Computed properties of Ca4La (R-3m)

The starting structure is a calculated one from the Alexandria database (agm003298551).

The geometry is from r2SCAN (our DFT code, 500 eV cutoff) under symmetry constraints. Single-point runs followed with the hybrid HSE06 (our DFT code). Values from PBEsol (our DFT code) and the machine-learned potential PET-OMat-S follow a separate relaxation.

Computing times, on virtual CPUs of a shared AMD EPYC server
Method | k-points | One run
r2SCAN (our DFT code) | 11×11×11 | 66 s on 2 CPUs
r2SCAN (VASP) | 11×11×11 | not given
PBEsol (our DFT code) | 11×11×11 | 84 s on 1 CPU
r2SCAN+SOC (our DFT code) | 11×11×11 | 2.4 min on 4 CPUs
HSE06 (our DFT code) | 10×10×10 | 90 s on 16 CPUs
PET-OMat-S | n/a | under 1 s on 1 CPU
One run is the wall time to compute the 5-atom cell from scratch, at fixed geometry with those k-points, plus any analysis of its bands, orbitals and charges, which differs between methods.

HSE06 tends to make a metal's bands too wide and its moments too large, so a GGA is often nearer to measurement. The density of states is a broadened average over interpolated bands, and can be 20% or more from the value at the Fermi level itself.

The crystal is trigonal, R-3m (No. 166, hexagonal axes), with a = 3.856 Å, c = 48.802 Å. Its sites are Ca 6c (0, 0, 0.2000), 6c (0, 0, 0.3996); La 3a (0, 0, 0).

Property | Method and value
Formation energy (eV/atom) | r2SCAN gives 0.037, PBEsol gives 0.039, PET-OMat-S gives 0.033
Volume per atom (Å³) | r2SCAN gives 41.90, PBEsol gives 38.87, PET-OMat-S gives 40.88
Bulk modulus (GPa) | PBEsol gives 20, PET-OMat-S gives 18
Density of states at E_F (states/eV per atom) | r2SCAN gives 1.45, HSE06 gives 1.17, PBEsol gives 1.47
Shear modulus (GPa) | PBEsol gives 9, PET-OMat-S gives 9
Debye temperature from elasticity (K) | PBEsol gives 189, PET-OMat-S gives 181
Highest phonon at Γ (cm⁻¹) | PBEsol gives 154, PET-OMat-S gives 144

It has no band gap in r2SCAN. It has none in HSE06 either.

At 0 K, PBEsol finds no imaginary vibration at the zone centre. In r2SCAN it is unstable against its elements.